Relaxed structures: K3P

Films of K3P with (0001) faces were cut to different thicknesses. Each has the bulk's composition, and bare surfaces. The in-plane lattice was held at the bulk's, and all atoms relaxed.

K3P (P63/mmc), relaxed in PBE (GPAW):
{"group": "P6_3/mmc", "cell": {"a": 5.716, "c": 10.106}, "sites": [["K", "2b", 0, 0, 0.25], ["K", "4f", "1/3", "2/3", 0.5786], ["P", "2c", "1/3", "2/3", 0.25]]}

The (0001) surface of K3P (P63/mmc), 5.1 Å film, relaxed in PBE (GPAW):
4
Lattice="5.7161 0 0 -2.8581 4.9503 0 0 0 16.4746" pbc="T T F"
K 2.858 1.65 6.471
K 0 0 8.237
P 0 3.3 8.237
K 2.858 1.65 10.004

The (0001) surface of K3P (P63/mmc), 10.1 Å film, relaxed in PBE (GPAW):
8
Lattice="5.7161 0 0 -2.8581 4.9503 0 0 0 21.5381" pbc="T T F"
K 2.858 1.65 6.491
K 0 0 8.182
P 0 3.3 8.207
K 2.858 1.65 9.994
K 0 3.3 11.544
P 2.858 1.65 13.331
K 0 0 13.356
K 0 3.3 15.047

The (0001) surface of K3P (P63/mmc), 15.2 Å film, relaxed in PBE (GPAW):
12
Lattice="5.7161 0 0 -2.8581 4.9503 0 0 0 26.6015" pbc="T T F"
K 2.858 1.65 6.478
K 0 0 8.173
P 0 3.3 8.206
K 2.858 1.65 9.975
K 0 3.3 11.553
K 0 0 13.301
P 2.858 1.65 13.301
K 0 3.3 15.049
K 2.858 1.65 16.627
K 0 0 18.429
P 0 3.3 18.395
K 2.858 1.65 20.124

The (0001) surface of K3P (P63/mmc), 20.3 Å film, relaxed in PBE (GPAW):
16
Lattice="5.7161 0 0 -2.8581 4.9503 0 0 0 31.665" pbc="T T F"
K 2.858 1.65 6.471
K 0 0 8.164
P 0 3.3 8.199
K 2.858 1.65 9.969
K 0 3.3 11.543
K 0 0 13.292
P 2.858 1.65 13.299
K 0 3.3 15.03
K 2.858 1.65 16.635
K 0 0 18.373
P 0 3.3 18.366
K 2.858 1.65 20.122
K 0 3.3 21.696
K 0 0 23.501
P 2.858 1.65 23.466
K 0 3.3 25.194
